Monoclinic Sb4SSeTe4 from first principles

The starting structure is that of Sb2SeTe2 (R3m), with half of the Se replaced by S in one ordered arrangement.

How was it computed?
PBE+D3(BJ): plane-wave DFT (VASP), gave the structure
PBE0@PBE: hybrid DFT (GPAW), at the PBE+D3(BJ) geometry

Computing times, on virtual CPUs of a shared server
Method | k-points | One run
PBE+D3(BJ) (VASP) | 6×3×6 | not given
GLLB-SC (GPAW) | 6×3×6 | 5.9 min on 2 CPUs
PBE0@PBE (GPAW) | 3×2×3 | 4.3 min on 4 CPUs
One run is the wall time to compute the 10-atom cell from scratch, at fixed geometry with those k-points, plus any analysis of its bands, orbitals and charges, which differs between methods.

Spin-orbit coupling is left out of the properties listed below, though the crystal holds Te. The formation energy's elemental references include the S8 molecule.

Where are the atoms?
The crystal is monoclinic (Cm). Its primitive cell in JSON:
{"lattice_angstrom": [[0.0, 4.1675, 0.0], [-0.8589, 0.0, 7.1647], [9.7378, -2.0838, -0.0515]], "species": ["S", "Se", "Sb", "Sb", "Sb", "Sb", "Te", "Te", "Te", "Te"], "fractional": [[0.8243, 0.6052, 0.6486], [0.3153, 0.1059, 0.6305], [0.6033, 0.2006, 0.2067], [0.8912, 0.3041, 0.7823], [0.0996, 0.7013, 0.1993], [0.3937, 0.7928, 0.7874], [0.1925, 0.4012, 0.3849], [0.4949, 0.4963, 0.9897], [0.692, 0.8941, 0.3839], [0.9933, 0.9984, 0.9866]]}

What does the calculation predict?
Band gap (eV): PBE+D3(BJ) gives 0.25, PBE0@PBE gives 0.90
Formation energy (eV/atom): PBE+D3(BJ) gives −0.167
Volume per atom (Å³): PBE+D3(BJ) gives 29.06

The PBE+D3(BJ) gap is so narrow that the bands may be crossed or inverted.

What is known of its stability?
At 0 K, the machine-learned potential PET-MAD-S 1.6+D3(BJ) finds a vibration that is very soft or unstable.